Relaxed structures: SrCd

In SrCd, a fraction x of the Sr atoms was replaced by Ba. Every composition used one cell of 4 atoms with 2 of these sites, and the atoms and the lattice relaxed.

SrCd (Pm-3m), relaxed in PBE (VASP):
{"group": "Pm-3m", "cell": {"a": 4.074}, "sites": [["Cd", "1a", 0, 0, 0], ["Sr", "1b", 0.5, 0.5, 0.5]]}

SrCd (Pm-3m), relaxed in LDA (GPAW):
{"group": "Pm-3m", "cell": {"a": 3.907}, "sites": [["Cd", "1a", 0, 0, 0], ["Sr", "1b", 0.5, 0.5, 0.5]]}

SrCd (Pm-3m), relaxed in LAK (VASP):
{"group": "Pm-3m", "cell": {"a": 4.13}, "sites": [["Cd", "1a", 0, 0, 0], ["Sr", "1b", 0.5, 0.5, 0.5]]}

SrCd (Pm-3m), relaxed in PBE+D3 (CP2K):
{"group": "Pm-3m", "cell": {"a": 4.049}, "sites": [["Cd", "1a", 0, 0, 0], ["Sr", "1b", 0.5, 0.5, 0.5]]}

BaSrCd2 (Fm-3m), relaxed in LDA (GPAW):
{"group": "Fm-3m", "cell": {"a": 7.998}, "sites": [["Ba", "4a", 0, 0, 0], ["Cd", "8c", 0.25, 0.25, 0.25], ["Sr", "4b", 0, 0, 0.5]]}

BaSrCd2 (Fm-3m), relaxed in LAK (VASP):
{"group": "Fm-3m", "cell": {"a": 8.512}, "sites": [["Ba", "4a", 0, 0, 0], ["Cd", "8c", 0.25, 0.25, 0.25], ["Sr", "4b", 0, 0, 0.5]]}

BaSrCd2 (Fm-3m), relaxed in PBE+D3 (CP2K):
{"group": "Fm-3m", "cell": {"a": 8.297}, "sites": [["Ba", "4a", 0, 0, 0], ["Cd", "8c", 0.25, 0.25, 0.25], ["Sr", "4b", 0, 0, 0.5]]}

BaCd (Pm-3m), relaxed in PBE (VASP):
{"group": "Pm-3m", "cell": {"a": 4.26}, "sites": [["Ba", "1b", 0.5, 0.5, 0.5], ["Cd", "1a", 0, 0, 0]]}

BaCd (Pm-3m), relaxed in LDA (GPAW):
{"group": "Pm-3m", "cell": {"a": 4.084}, "sites": [["Ba", "1b", 0.5, 0.5, 0.5], ["Cd", "1a", 0, 0, 0]]}

BaCd (Pm-3m), relaxed in LAK (VASP):
{"group": "Pm-3m", "cell": {"a": 4.356}, "sites": [["Ba", "1b", 0.5, 0.5, 0.5], ["Cd", "1a", 0, 0, 0]]}

BaCd (Pm-3m), relaxed in PBE+D3 (CP2K):
{"group": "Pm-3m", "cell": {"a": 4.243}, "sites": [["Ba", "1b", 0.5, 0.5, 0.5], ["Cd", "1a", 0, 0, 0]]}
